Relaxed structures: Co3Cu

In Co3Cu, every Co atom was replaced by Ni, Ru or Pt. Each began in the structure of Co3Cu, and the atoms and the lattice relaxed within its symmetry.

Co3Cu (P-6m2), spin-polarized, relaxed in PBEsol (VASP):
{"group": "P-6m2", "cell": {"a": 2.461, "c": 8.079}, "sites": [["Co", "1b", 0, 0, 0.5], ["Co", "2h", "1/3", "2/3", 0.2586], ["Cu", "1a", 0, 0, 0]]}

Ni3Cu (P-6m2), spin-polarized, relaxed in PBEsol (VASP) (doubtful):
{"group": "P-6m2", "cell": {"a": 2.457, "c": 8.122}, "sites": [["Cu", "1a", 0, 0, 0], ["Ni", "1b", 0, 0, 0.5], ["Ni", "2h", "1/3", "2/3", 0.2543]]}

Ru3Cu (P-6m2), relaxed in PBEsol (VASP):
{"group": "P-6m2", "cell": {"a": 2.671, "c": 8.449}, "sites": [["Cu", "1a", 0, 0, 0], ["Ru", "1b", 0, 0, 0.5], ["Ru", "2h", "1/3", "2/3", 0.2541]]}

Pt3Cu (P-6m2), relaxed in PBEsol (VASP):
{"group": "P-6m2", "cell": {"a": 2.706, "c": 9.017}, "sites": [["Cu", "1a", 0, 0, 0], ["Pt", "1b", 0, 0, 0.5], ["Pt", "2h", "1/3", "2/3", 0.2351]]}

Pt3Cu (P-6m2), held on the lattice of Co3Cu, relaxed in PBEsol (VASP):
{"group": "P-6m2", "cell": {"a": 2.461, "c": 8.079}, "sites": [["Cu", "1a", 0, 0, 0], ["Pt", "1b", 0, 0, 0.5], ["Pt", "2h", "1/3", "2/3", 0.2329]]}
